Relaxed structures from a DFT study of interstitial Zn in BN (P63/mmc)

They can include metastable forms and reference structures, such as a clean host or a free molecule. Learned potentials proposed many of the starting structures, and made any amorphous part.

A periodic cell (B48N48Zn, charge -2), relaxed in r2SCAN+rVV10 with forces of up to 0.12 eV/Å left:
97
Lattice="3.7508 -6.4965 6.5286 -7.5016 0 6.5286 -5.001 -8.662 0" pbc="T T T"
N -3.743 -3.598 1.706
N -1.248 -3.616 1.729
B -2.493 -2.884 1.696
N -2.485 -1.444 1.654
B -1.269 -5.073 1.786
B 0.005 -2.887 1.778
B -1.237 -0.724 1.83
N -6.204 -7.951 1.852
N -4.975 -5.778 1.938
B -3.744 -5.036 1.888
B -2.606 -7.269 2.049
N -2.517 -5.777 1.961
N 0.014 -1.443 1.954
B -4.892 -7.26 2.058
B -3.742 -9.369 2.199
N -3.751 -7.97 2.893
B -3.761 -7.947 4.544
B -8.767 -7.923 4.609
B -5.027 -1.456 4.568
N -8.773 -9.38 4.689
N -7.52 -7.214 4.818
B -7.518 -5.773 4.817
N 1.234 -5.053 4.803
B -6.265 -3.614 4.791
N -5.012 -2.898 4.753
B -3.763 -12.274 4.887
N -2.513 -11.558 4.854
B -7.525 -10.095 4.852
B -2.522 -10.112 4.932
N -6.27 -9.383 4.924
N -1.26 -9.389 4.909
B -6.262 -7.927 4.91
B -1.262 -7.934 4.947
N -5.03 -7.21 4.944
N 0.004 -7.218 4.929
B -5.02 -5.788 4.943
B -0.008 -5.774 4.916
N -3.762 -5.057 4.946
N -6.271 -5.049 4.913
B -3.766 -3.618 4.876
N -2.517 -2.884 4.909
N -5.015 -11.555 4.987
B -5.006 -10.104 4.976
N -3.763 -9.407 4.966
N -2.492 -7.214 4.952
B -2.506 -5.791 4.973
N -1.257 -5.049 4.985
B -1.265 -3.609 4.971
Zn -11.23 -7.838 6.724
N -6.24 -12.276 8.04
N -3.753 -7.95 8.005
N -1.238 -7.94 8.018
B -5.009 -7.23 8.027
B -2.499 -7.221 8.004
N -5.008 -5.783 8.04
N -2.495 -5.775 7.993
B -3.751 -5.056 8.046
B -1.234 -5.062 8.048
B -7.496 -11.555 8.085
B -4.982 -11.563 8.088
N -4.994 -10.116 8.074
N -2.484 -10.118 8.125
B -6.251 -9.394 8.104
B -3.739 -9.393 8.05
B -1.24 -9.381 8.123
N -6.271 -7.95 8.103
B 0.016 -7.221 8.078
N 0.033 -5.78 8.062
B -6.259 -5.065 8.14
N -3.755 -3.602 8.071
B -3.704 -13.731 8.196
N -3.726 -12.284 8.17
B -2.467 -11.568 8.249
N -7.502 -10.113 8.161
B -7.537 -7.237 8.229
N -7.514 -5.787 8.216
N -6.252 -3.614 8.22
B -5.003 -2.882 8.233
B -8.749 -9.391 8.35
N -8.783 -7.957 8.405
N -10.006 -10.106 8.453
N -8.805 -13.694 10.923
N -6.227 -13.693 10.908
N -2.51 -7.272 10.877
B -6.254 -12.282 11.097
B -3.745 -7.949 11.076
B -5.014 -5.759 11.13
B -8.781 -12.284 11.152
N -7.516 -11.557 11.21
N -5.013 -11.544 11.25
N -3.764 -9.391 11.239
N -5.003 -7.216 11.195
B -7.514 -14.456 11.253
B -7.518 -10.116 11.347
B -5.014 -10.106 11.285
N -6.263 -9.383 11.338
B -6.248 -7.934 11.347

A periodic cell (B48N48Zn), relaxed in r2SCAN+rVV10 with forces of up to 0.11 eV/Å left:
97
Lattice="3.7508 -6.4965 6.5286 -7.5016 0 6.5286 -5.001 -8.662 0" pbc="T T T"
B -1.253 -5.087 1.527
B -2.502 -7.258 1.599
N -2.505 -5.813 1.584
N -1.255 -3.638 1.576
B 0 -2.919 1.57
B -3.752 -9.422 1.656
N -3.754 -7.978 1.702
B -3.753 -5.093 1.696
N -3.75 -3.647 1.727
B -2.501 -2.917 1.728
N -0.005 -1.478 1.696
N -5.002 -5.817 1.828
B -4.997 -7.261 1.881
N -2.501 -1.479 1.926
B -1.242 -0.762 1.925
N -6.234 -7.987 2.103
N 1.285 -5.062 4.194
B 0.012 -5.796 4.384
B -3.734 -12.29 4.475
N 0.009 -7.253 4.462
N -1.251 -5.073 4.494
N -4.987 -11.579 4.647
N -2.492 -11.574 4.666
B -1.239 -7.964 4.661
B -2.49 -5.797 4.71
B -1.244 -3.634 4.66
B -4.988 -10.14 4.847
B -2.491 -10.131 4.774
N -3.739 -9.412 4.849
N -1.241 -9.405 4.775
N -2.486 -7.241 4.757
B -3.736 -7.965 4.884
N -3.734 -5.08 4.881
B -3.737 -3.636 4.921
N -2.482 -2.918 4.883
B -7.489 -10.138 5.003
N -6.234 -9.419 4.999
B -6.236 -7.971 5.046
N -4.984 -7.245 4.994
B -4.987 -5.799 4.979
N -6.24 -5.076 5.019
B -6.243 -3.631 4.986
N -4.989 -2.913 4.987
B -4.994 -1.468 5.017
N -8.741 -9.415 5.081
B -8.747 -7.966 5.081
N -7.489 -7.245 5.094
B -7.493 -5.798 5.055
Zn 0.706 -5.45 6.543
B -7.497 -7.26 8.04
N -7.502 -5.813 8.003
N -4.987 -5.818 8.026
B -6.244 -5.092 8.012
N -6.25 -3.643 8.012
N -10.002 -10.145 8.11
B -8.747 -9.427 8.11
N -8.751 -7.982 8.08
N -6.243 -7.986 8.069
B -4.989 -7.262 8.081
N -3.742 -3.653 8.14
B -4.996 -2.927 8.074
B -7.492 -11.598 8.244
N -7.495 -10.153 8.162
B -6.244 -9.429 8.166
N -3.739 -7.985 8.18
B -3.738 -5.097 8.155
N -4.997 -10.153 8.282
N -2.497 -10.15 8.324
B -3.746 -9.428 8.263
B -1.247 -9.423 8.323
B -2.495 -7.261 8.318
N -2.493 -5.816 8.344
N -6.248 -12.319 8.45
B -2.499 -11.59 8.448
N -1.246 -7.981 8.419
B -4.998 -11.587 8.478
N -3.747 -12.3 8.644
B -0.006 -7.263 8.614
B -1.257 -5.101 8.585
B -3.751 -13.759 8.713
N -5.027 -14.492 8.884
B -4.981 -5.792 11.02
B -6.241 -7.968 11.141
N -4.991 -7.236 11.156
N -8.746 -13.739 11.26
B -8.745 -12.294 11.292
N -6.243 -9.402 11.337
N -7.501 -11.57 11.436
B -7.494 -10.126 11.357
B -3.747 -7.957 11.367
B -7.502 -14.457 11.456
B -6.251 -12.292 11.537
B -4.995 -10.125 11.452
N -3.745 -9.401 11.456
N -2.496 -7.24 11.473
N -6.254 -13.736 11.591
N -4.997 -11.569 11.552

A periodic cell (B48N48Zn, charge -2), relaxed in r2SCAN+rVV10 with forces of up to 0.27 eV/Å left:
97
Lattice="3.7508 -6.4965 6.5286 -7.5016 0 6.5286 -5.001 -8.662 0" pbc="T T T"
B -2.501 -7.263 1.601
N -2.509 -5.817 1.588
B -1.257 -5.09 1.569
N -1.255 -3.639 1.578
B -0.001 -2.924 1.585
B -3.75 -9.426 1.662
N -3.742 -7.985 1.712
B -3.762 -5.098 1.704
N -3.75 -3.646 1.728
B -2.502 -2.91 1.719
N 0.004 -1.486 1.704
N -5.001 -5.818 1.849
B -4.998 -7.277 1.914
N -2.499 -1.474 1.894
B -1.232 -0.747 1.926
N -6.2 -8 2.143
N 1.289 -5.061 4.264
N 0.002 -7.295 4.378
N -1.287 -5.059 4.44
B -3.724 -12.311 4.533
B -1.226 -7.97 4.604
N -4.989 -11.584 4.68
N -2.482 -11.571 4.681
N -1.239 -9.415 4.747
N -2.486 -7.241 4.728
B -2.489 -5.782 4.666
B 0.005 -5.816 4.72
B -1.254 -3.649 4.651
B -2.486 -10.135 4.771
N -3.737 -9.412 4.846
B -4.985 -10.148 4.855
B -3.725 -7.96 4.872
N -3.745 -5.073 4.865
B -3.738 -3.632 4.911
N -2.49 -2.909 4.87
B -7.487 -10.134 4.986
N -6.232 -9.42 4.996
B -8.737 -7.961 5.037
B -6.23 -7.969 5.003
N -4.979 -7.241 4.987
B -7.489 -5.799 5.022
B -4.986 -5.795 4.973
N -6.238 -5.071 5.026
B -6.244 -3.627 4.986
N -4.992 -2.906 4.987
B -4.993 -1.462 5.003
N -8.74 -9.41 5.061
N -7.482 -7.243 5.063
Zn 0.637 -5.448 6.549
N -7.506 -5.814 8.034
N -4.994 -5.82 8.045
N -6.25 -3.647 8.034
N -9.998 -10.152 8.108
B -8.746 -9.431 8.108
N -8.751 -7.988 8.071
N -6.246 -7.985 8.066
B -7.501 -7.258 8.073
B -4.996 -7.262 8.085
B -6.252 -5.096 8.059
N -3.74 -3.656 8.149
B -4.995 -2.934 8.09
B -7.482 -11.605 8.243
N -7.494 -10.157 8.161
B -6.244 -9.427 8.173
N -3.746 -7.983 8.174
B -3.744 -5.103 8.171
N -5 -10.143 8.304
N -2.497 -10.139 8.348
B -3.746 -9.424 8.271
B -1.25 -9.419 8.326
B -2.499 -7.262 8.308
N -2.505 -5.82 8.347
B -3.739 -13.739 8.381
N -6.241 -12.321 8.442
N -1.255 -7.983 8.411
B -4.976 -11.583 8.504
B -2.511 -11.584 8.495
B -0.013 -7.243 8.562
B -1.247 -5.117 8.556
N -3.739 -12.259 8.716
N -5.027 -14.493 8.829
B -6.263 -7.972 11.114
B -4.99 -5.775 11.06
N -4.997 -7.234 11.173
N -8.733 -13.734 11.267
B -8.739 -12.292 11.309
B -7.492 -10.13 11.348
N -6.238 -9.412 11.313
B -7.494 -14.451 11.445
N -7.492 -11.571 11.444
B -4.994 -10.128 11.446
B -3.756 -7.949 11.373
B -6.242 -12.293 11.534
N -3.744 -9.397 11.457
N -2.496 -7.236 11.469
N -6.244 -13.735 11.575
N -4.993 -11.57 11.555

A periodic cell (B100N100Zn, charge +2), relaxed in r2SCAN+rVV10:
201
Lattice="12.5026 0 0 6.2513 10.8276 0 0 0 13.0573" pbc="T T T"
Zn 18.73 10.8 0.001
N 6.253 0.721 1.638
B 5.008 1.446 1.644
B 7.496 1.446 1.644
N 5.003 2.885 1.625
N 7.502 2.885 1.623
B 3.759 3.61 1.644
B 6.252 3.607 1.623
B 8.746 3.61 1.642
N 3.753 5.05 1.637
N 6.253 5.05 1.624
N 8.752 5.05 1.635
B 5.003 5.764 1.645
B 7.502 5.764 1.643
N 1.248 0.717 1.739
N 3.753 0.72 1.671
N 8.752 0.72 1.672
N 11.258 0.717 1.735
B 2.526 1.455 1.696
B 9.978 1.456 1.694
N 2.503 2.886 1.67
N 10.002 2.886 1.667
B 11.246 3.617 1.708
B 13.761 3.618 1.709
N 11.252 5.051 1.659
N 13.755 5.051 1.66
B 10.001 5.771 1.65
B 12.504 5.774 1.663
B 15.006 5.771 1.653
N 5.002 7.215 1.673
N 7.503 7.215 1.669
N 10.003 7.215 1.659
N 12.504 7.216 1.651
N 15.004 7.215 1.664
B 6.253 7.909 1.696
B 8.758 7.926 1.709
B 11.255 7.937 1.663
B 13.752 7.937 1.666
B 16.248 7.925 1.716
N 6.252 9.387 1.737
N 11.254 9.383 1.661
N 13.753 9.382 1.664
B 10.016 10.105 1.71
B 12.504 10.106 1.653
B 14.991 10.104 1.715
N 12.504 2.895 1.774
N 8.762 9.377 1.776
N 16.245 9.376 1.786
B 12.505 1.481 1.85
B 7.539 10.085 1.853
B 17.469 10.083 1.862
B 1.253 0.723 4.925
B 3.753 0.721 4.919
B 6.252 0.721 4.912
B 8.75 0.721 4.919
B 11.25 0.723 4.924
N 2.5 1.443 4.914
N 5.001 1.443 4.907
N 7.502 1.443 4.907
N 10.002 1.443 4.913
N 12.503 1.443 4.908
B 2.501 2.889 4.919
B 5.001 2.887 4.908
B 7.502 2.887 4.907
B 10.002 2.889 4.918
B 12.503 2.891 4.923
N 3.75 3.609 4.907
N 6.251 3.609 4.9
N 8.752 3.609 4.906
N 11.252 3.609 4.917
N 13.753 3.609 4.917
B 3.75 5.053 4.912
B 6.252 5.052 4.908
B 8.752 5.053 4.911
B 11.253 5.054 4.917
B 13.753 5.054 4.918
N 5.001 5.774 4.907
N 7.502 5.774 4.906
N 10.002 5.774 4.911
N 12.503 5.774 4.913
N 15.003 5.774 4.912
B 5 7.216 4.919
B 7.503 7.216 4.918
B 10.004 7.217 4.918
B 12.503 7.218 4.916
B 15.002 7.217 4.919
N 6.251 7.94 4.913
N 8.752 7.94 4.917
N 11.253 7.939 4.913
N 13.753 7.939 4.914
N 16.253 7.94 4.918
B 6.252 9.381 4.925
B 8.756 9.381 4.924
B 11.254 9.382 4.918
B 13.752 9.382 4.919
B 16.25 9.381 4.924
N 7.502 10.105 4.908
N 10.002 10.105 4.918
N 12.503 10.105 4.912
N 15.003 10.105 4.918
N 17.504 10.105 4.907
N 3.751 0.723 8.145
N 6.251 0.723 8.15
N 8.751 0.723 8.143
B 2.504 1.446 8.139
B 5.002 1.445 8.144
B 7.5 1.445 8.143
B 9.998 1.446 8.137
B 12.502 1.446 8.136
N 2.501 2.888 8.145
N 5.001 2.888 8.149
N 7.501 2.888 8.148
N 10.001 2.888 8.143
N 12.502 2.887 8.147
B 3.752 3.61 8.144
B 6.251 3.609 8.145
B 8.75 3.61 8.142
B 11.251 3.611 8.141
B 13.754 3.611 8.143
N 3.751 5.053 8.149
N 6.251 5.053 8.147
N 8.751 5.053 8.148
B 5.001 5.773 8.142
B 7.501 5.773 8.142
B 10.001 5.775 8.148
B 15.003 5.775 8.149
N 5.001 7.218 8.142
N 7.501 7.218 8.142
B 6.251 7.936 8.136
B 8.752 7.939 8.141
B 16.252 7.938 8.141
N 8.751 9.384 8.147
N 16.253 9.384 8.147
B 7.503 10.105 8.136
B 10.004 10.107 8.143
B 12.502 10.107 8.149
B 15 10.106 8.141
B 17.501 10.105 8.136
N 1.25 0.722 8.153
N 11.252 0.722 8.152
N 11.252 5.053 8.153
N 13.753 5.053 8.154
B 12.502 5.775 8.153
N 10.001 7.219 8.153
N 12.502 7.219 8.16
N 15.003 7.219 8.153
B 11.252 7.94 8.153
B 13.752 7.94 8.152
N 6.251 9.384 8.153
N 11.252 9.385 8.154
N 13.753 9.385 8.153
B 1.283 0.744 11.213
B 11.217 0.746 11.203
B 6.252 9.345 11.199
B 8.738 0.723 11.348
N 12.501 1.441 11.324
N 2.507 1.45 11.291
N 9.992 1.451 11.28
B 9.995 2.902 11.348
B 4.992 7.209 11.345
B 7.508 7.209 11.346
N 6.25 7.932 11.275
N 7.496 10.11 11.324
N 17.507 10.11 11.321
B 3.762 0.723 11.355
B 6.25 0.721 11.41
N 5.001 1.445 11.403
N 7.499 1.444 11.399
B 2.505 2.901 11.355
B 5.001 2.89 11.399
B 7.499 2.89 11.396
B 12.501 2.918 11.367
N 3.749 3.612 11.403
N 6.25 3.611 11.41
N 8.751 3.612 11.399
N 11.251 3.613 11.39
N 13.751 3.613 11.394
B 3.747 5.056 11.409
B 6.25 5.053 11.395
B 8.753 5.056 11.407
B 11.252 5.063 11.417
B 13.75 5.063 11.419
N 4.998 5.776 11.398
N 7.502 5.776 11.397
N 10.002 5.777 11.424
N 12.501 5.778 11.437
N 15.001 5.777 11.425
B 10.008 7.217 11.417
B 12.501 7.22 11.438
B 14.994 7.217 11.416
N 8.752 7.941 11.389
N 11.252 7.942 11.437
N 13.751 7.942 11.436
N 16.251 7.941 11.387
B 8.776 9.371 11.367
B 11.257 9.381 11.419
B 13.745 9.381 11.417
B 16.227 9.371 11.362
N 10.002 10.107 11.395
N 12.501 10.107 11.425
N 15.001 10.107 11.388

A periodic cell (B100N100Zn), relaxed in r2SCAN+rVV10:
201
Lattice="12.5026 0 0 6.2513 10.8276 0 0 0 13.0573" pbc="T T T"
Zn 6.194 10.713 0.003
N 6.253 0.721 1.633
N 7.504 2.887 1.645
B 6.252 3.609 1.639
N 8.753 5.053 1.635
B 10.004 5.774 1.641
B 12.504 5.773 1.639
N 12.504 7.218 1.604
B 11.252 7.941 1.631
B 13.756 7.94 1.64
N 11.249 9.385 1.645
B 12.505 10.104 1.637
B 4.999 1.442 1.67
B 7.507 1.442 1.671
N 5 2.887 1.651
B 3.749 3.607 1.684
B 8.756 3.606 1.671
N 11.255 5.048 1.655
N 13.754 5.048 1.666
N 3.752 5.053 1.657
N 6.252 5.054 1.657
B 5.002 5.778 1.693
B 7.502 5.777 1.679
B 15.004 5.774 1.657
N 9.999 7.221 1.652
N 15.008 7.221 1.67
N 13.76 9.385 1.657
N 3.747 0.721 1.771
N 8.758 0.721 1.78
N 2.5 2.884 1.781
N 10.006 2.883 1.777
B 11.255 3.606 1.775
B 13.753 3.606 1.781
N 5.005 7.221 1.802
N 7.501 7.221 1.792
B 8.751 7.942 1.78
B 16.256 7.942 1.797
B 9.999 10.105 1.768
B 15.009 10.105 1.783
B 2.502 1.444 1.912
B 10.003 1.444 1.924
N 12.504 2.884 1.896
B 6.253 7.936 1.948
N 8.751 9.384 1.897
N 16.257 9.384 1.918
B 12.504 1.454 2.114
B 7.511 10.099 2.119
B 17.497 10.099 2.129
N 1.265 0.73 2.172
N 11.239 0.732 2.195
N 6.255 9.361 2.226
B 6.251 0.721 4.923
N 5.002 1.444 4.933
N 7.5 1.444 4.933
B 5.001 2.887 4.928
B 7.501 2.887 4.925
N 3.751 3.609 4.937
N 6.251 3.609 4.918
N 8.751 3.609 4.932
B 3.75 5.052 4.93
B 6.25 5.052 4.929
B 8.751 5.053 4.923
B 11.251 5.054 4.926
B 13.752 5.053 4.929
N 5 5.773 4.938
N 7.501 5.773 4.933
N 10.001 5.774 4.911
N 12.502 5.774 4.91
N 15.003 5.774 4.92
B 10.002 7.218 4.923
B 12.501 7.218 4.901
B 15.002 7.218 4.927
N 11.251 7.94 4.902
N 13.752 7.94 4.907
B 11.252 9.384 4.921
B 13.752 9.383 4.925
N 12.502 10.105 4.912
B 1.252 0.722 5.037
B 3.752 0.722 4.968
B 8.75 0.722 4.97
B 11.251 0.722 5.04
N 2.503 1.445 5.009
N 9.999 1.445 5.011
N 12.503 1.445 5.045
B 2.501 2.888 4.972
B 10.001 2.888 4.971
B 12.502 2.889 4.997
N 11.252 3.611 4.964
N 13.753 3.61 4.964
B 5 7.217 4.975
B 7.501 7.217 4.97
N 6.25 7.936 5.014
N 8.752 7.939 4.962
N 16.252 7.939 4.964
B 6.251 9.382 5.037
B 8.753 9.383 4.997
B 16.251 9.383 4.998
N 7.503 10.105 5.045
N 10.002 10.105 4.959
N 15.001 10.105 4.967
N 17.501 10.104 5.047
N 1.252 0.724 8.022
N 11.251 0.725 8.019
B 12.503 1.446 8.03
N 6.252 9.383 8.012
N 16.251 9.383 8.047
B 7.503 10.106 8.024
B 17.502 10.106 8.026
N 3.753 0.723 8.105
N 8.752 0.722 8.109
B 2.502 1.445 8.072
B 5.002 1.444 8.146
B 7.502 1.444 8.15
B 10.001 1.446 8.071
N 2.502 2.889 8.108
N 10.002 2.889 8.106
N 12.503 2.892 8.062
B 3.752 3.61 8.141
B 8.752 3.61 8.146
B 11.252 3.612 8.101
B 13.754 3.611 8.098
N 3.752 5.054 8.142
N 11.253 5.055 8.139
N 13.754 5.055 8.132
B 5.002 5.775 8.132
B 7.503 5.775 8.137
B 10.002 5.776 8.146
B 12.504 5.776 8.142
B 15.004 5.775 8.135
N 5.001 7.218 8.091
N 7.503 7.218 8.096
N 10.004 7.219 8.136
N 15.002 7.219 8.124
B 6.252 7.939 8.059
B 8.753 7.94 8.093
B 11.253 7.941 8.145
B 13.753 7.941 8.137
B 16.253 7.94 8.085
N 8.755 9.383 8.054
N 11.254 9.384 8.139
N 13.752 9.384 8.131
B 10.004 10.106 8.1
B 12.503 10.107 8.147
B 15.002 10.106 8.092
N 6.252 0.723 8.163
N 5.002 2.888 8.162
N 7.503 2.888 8.168
B 6.253 3.61 8.167
N 6.252 5.053 8.154
N 8.753 5.054 8.156
N 12.503 7.219 8.153
N 17.483 10.098 10.84
B 11.242 0.727 10.949
N 12.502 1.46 10.896
B 6.25 9.375 10.929
N 7.518 10.099 10.866
B 1.26 0.728 10.954
N 6.25 7.942 11.135
B 8.753 9.384 11.14
B 16.25 9.383 11.115
N 2.498 1.442 11.176
N 10.004 1.442 11.172
B 12.503 2.889 11.156
B 3.747 0.722 11.297
B 8.754 0.722 11.291
B 2.499 2.885 11.289
B 10.004 2.885 11.298
N 11.254 3.605 11.296
N 13.751 3.606 11.287
B 5.001 7.221 11.256
B 7.499 7.222 11.273
N 8.749 7.945 11.281
N 16.254 7.944 11.255
N 9.997 10.106 11.293
N 15.007 10.105 11.278
B 6.25 0.722 11.43
N 4.996 1.442 11.417
N 7.506 1.442 11.422
B 4.999 2.888 11.429
B 7.503 2.887 11.436
N 3.747 3.608 11.4
N 8.755 3.606 11.418
B 11.253 5.05 11.397
B 3.751 5.054 11.403
B 6.25 5.056 11.417
B 8.751 5.053 11.425
B 13.753 5.05 11.381
N 5.001 5.78 11.383
N 7.5 5.781 11.402
N 10.001 5.775 11.433
N 12.503 5.774 11.415
N 15.004 5.775 11.405
B 9.998 7.222 11.394
B 12.503 7.219 11.428
B 15.006 7.221 11.368
N 11.25 7.941 11.423
N 13.755 7.941 11.407
B 11.248 9.386 11.399
B 13.756 9.385 11.386
N 12.502 10.106 11.433
N 6.251 3.61 11.46

A periodic cell (B100N100Zn, charge -1, net moment 1 μB), relaxed in r2SCAN+rVV10:
201
Lattice="12.5026 0 0 6.2513 10.8276 0 0 0 13.0573" pbc="T T T"
N 4.995 2.877 1.54
N 7.5 2.877 1.535
B 6.247 3.602 1.537
B 8.749 3.601 1.533
N 3.744 5.043 1.546
N 6.247 5.044 1.498
N 8.752 5.043 1.503
B 4.999 5.764 1.536
B 7.497 5.766 1.524
B 9.998 5.765 1.546
N 4.997 7.212 1.538
N 7.498 7.215 1.501
B 6.248 7.932 1.531
B 8.746 7.932 1.548
N 1.245 0.714 1.614
N 3.745 0.714 1.6
N 6.247 0.713 1.598
N 8.749 0.712 1.603
N 11.249 0.713 1.622
B 2.495 1.435 1.605
B 4.996 1.436 1.581
B 7.498 1.436 1.581
B 9.998 1.435 1.603
B 12.498 1.435 1.621
N 2.494 2.878 1.593
N 10 2.877 1.577
N 12.499 2.878 1.62
B 3.746 3.6 1.562
B 11.248 3.6 1.595
B 13.749 3.6 1.612
N 11.25 5.044 1.583
N 13.747 5.044 1.615
B 12.498 5.765 1.613
B 15 5.764 1.593
N 9.999 7.21 1.569
N 12.498 7.209 1.63
N 14.999 7.209 1.606
B 11.247 7.931 1.612
B 13.749 7.931 1.629
B 16.251 7.931 1.59
N 6.247 9.378 1.57
N 8.747 9.377 1.582
N 11.248 9.376 1.619
N 13.749 9.375 1.636
N 16.25 9.376 1.611
B 7.496 10.098 1.589
B 9.997 10.098 1.604
B 12.498 10.097 1.625
B 14.999 10.097 1.622
B 17.5 10.097 1.604
N 7.54 5.803 4.223
N 6.248 3.579 4.422
N 4.968 5.797 4.434
B 8.763 5.075 4.477
B 7.521 7.226 4.474
B 5.012 2.89 4.629
B 7.493 2.888 4.582
N 8.751 3.624 4.615
B 3.753 5.071 4.645
B 6.257 5.062 4.58
B 4.992 7.22 4.595
N 6.258 7.941 4.617
N 3.757 3.619 4.72
N 10.012 5.786 4.668
B 10.008 7.228 4.73
N 8.761 7.953 4.659
B 6.255 0.73 4.815
N 5.004 1.446 4.776
N 7.506 1.449 4.763
B 2.513 2.901 4.844
B 9.994 2.905 4.793
B 11.252 5.064 4.817
N 15.002 5.785 4.805
B 15.007 7.227 4.842
N 16.255 7.95 4.781
B 6.257 9.378 4.788
B 8.757 9.388 4.801
N 7.505 10.109 4.834
B 1.255 0.727 4.888
B 3.756 0.729 4.851
B 8.753 0.732 4.856
B 11.255 0.729 4.9
N 2.505 1.452 4.872
N 10.003 1.457 4.873
N 12.505 1.451 4.912
B 12.504 2.898 4.901
N 11.251 3.62 4.852
N 13.757 3.618 4.891
B 13.756 5.064 4.878
N 12.503 5.784 4.895
B 12.505 7.227 4.899
N 11.255 7.948 4.869
N 13.756 7.949 4.918
B 11.256 9.392 4.887
B 13.757 9.393 4.913
B 16.258 9.389 4.865
N 10.005 10.111 4.874
N 12.506 10.114 4.899
N 15.008 10.114 4.907
N 17.51 10.109 4.872
Zn 6.883 5.413 6.531
B 12.499 1.435 8.149
N 12.5 2.878 8.145
N 1.247 0.714 8.161
N 3.748 0.716 8.187
N 6.248 0.718 8.229
N 8.745 0.718 8.193
N 11.248 0.713 8.155
B 2.497 1.435 8.173
B 9.998 1.438 8.201
N 2.499 2.879 8.189
B 11.249 3.6 8.226
B 13.75 3.6 8.162
N 13.753 5.043 8.166
B 12.499 5.764 8.188
B 15.004 5.763 8.241
N 12.498 7.209 8.174
N 15.005 7.207 8.207
B 11.24 7.926 8.223
B 13.751 7.929 8.162
N 11.248 9.375 8.194
N 13.75 9.376 8.151
N 16.253 9.37 8.186
B 7.498 10.097 8.246
B 9.997 10.098 8.213
B 12.498 10.1 8.177
B 15.001 10.099 8.163
B 17.502 10.095 8.204
B 4.997 1.439 8.261
B 7.496 1.449 8.277
N 10.001 2.877 8.289
B 3.745 3.599 8.328
N 11.254 5.042 8.265
N 9.996 7.208 8.348
B 16.261 7.923 8.264
N 6.247 9.378 8.297
N 8.75 9.381 8.287
N 4.992 2.875 8.4
N 7.495 2.886 8.448
N 3.741 5.041 8.387
B 10.001 5.756 8.426
N 5.002 7.203 8.442
B 8.741 7.937 8.436
B 8.761 3.608 8.475
B 7.497 5.765 8.485
B 6.26 7.939 8.478
B 6.232 3.602 8.587
N 8.786 5.03 8.638
B 4.99 5.752 8.58
N 7.505 7.248 8.641
N 6.213 5.024 8.838
B 1.255 0.73 11.437
B 11.256 0.73 11.44
N 2.505 1.451 11.441
N 12.506 1.452 11.426
B 2.506 2.896 11.45
B 12.506 2.896 11.434
N 13.757 3.618 11.431
B 13.758 5.062 11.449
N 12.508 5.783 11.448
N 13.757 7.949 11.44
B 13.758 9.392 11.441
N 12.508 10.113 11.449
N 15.007 10.114 11.44
B 3.756 0.729 11.457
B 6.256 0.73 11.473
B 8.755 0.731 11.459
N 5.005 1.45 11.48
N 7.506 1.449 11.493
N 10.006 1.451 11.453
B 5.006 2.895 11.514
B 7.505 2.895 11.533
B 10.004 2.896 11.475
N 3.754 3.617 11.492
N 8.756 3.615 11.529
N 11.256 3.618 11.459
B 3.755 5.062 11.515
B 6.255 5.061 11.54
B 8.754 5.063 11.529
B 11.256 5.063 11.472
N 10.008 5.784 11.52
N 15.006 5.783 11.478
B 5.004 7.226 11.529
B 7.505 7.225 11.527
B 10.006 7.227 11.503
B 12.507 7.227 11.451
B 15.007 7.226 11.465
N 6.253 7.95 11.527
N 11.259 7.949 11.47
N 8.758 7.95 11.523
N 16.255 7.95 11.483
B 6.255 9.391 11.481
B 8.756 9.391 11.482
B 11.258 9.392 11.457
B 16.257 9.393 11.458
N 7.505 10.114 11.463
N 10.008 10.114 11.462
N 17.506 10.115 11.458
N 6.255 3.613 11.563
N 5 5.785 11.559
N 7.505 5.783 11.567
